Relaxed structures: VPt2

In VPt2, every V atom was replaced by Nb or W. Each began in the structure of VPt2, and the atoms and the lattice relaxed within its symmetry.

VPt2 (Immm), relaxed in vdW-DF-cx (VASP):
{"group": "Immm", "cell": {"a": 2.717, "b": 3.786, "c": 8.331}, "sites": [["Pt", "4i", 0, 0, 0.3394], ["V", "2a", 0, 0, 0]]}

NbPt2 (Immm), relaxed in PBEsol (our DFT code):
{"group": "Immm", "cell": {"a": 2.788, "b": 3.954, "c": 8.456}, "sites": [["Nb", "2a", 0, 0, 0], ["Pt", "4i", 0, 0, 0.3355]]}

NbPt2 (Immm), relaxed in vdW-DF-cx (VASP):
{"group": "Immm", "cell": {"a": 2.796, "b": 3.961, "c": 8.474}, "sites": [["Nb", "2a", 0, 0, 0], ["Pt", "4i", 0, 0, 0.3356]]}

WPt2 (Immm), relaxed in vdW-DF-cx (VASP):
{"group": "Immm", "cell": {"a": 2.767, "b": 3.95, "c": 8.282}, "sites": [["Pt", "4i", 0, 0, 0.3366], ["W", "2a", 0, 0, 0]]}

WPt2 (Immm), relaxed in PBE (SIESTA):
{"group": "Immm", "cell": {"a": 2.793, "b": 3.982, "c": 8.349}, "sites": [["Pt", "4i", 0, 0, 0.3366], ["W", "2a", 0, 0, 0]]}

NbPt2 (Immm), held on the lattice of VPt2, relaxed in vdW-DF-cx (VASP):
{"group": "Immm", "cell": {"a": 2.717, "b": 3.786, "c": 8.331}, "sites": [["Nb", "2a", 0, 0, 0], ["Pt", "4i", 0, 0, 0.3356]]}
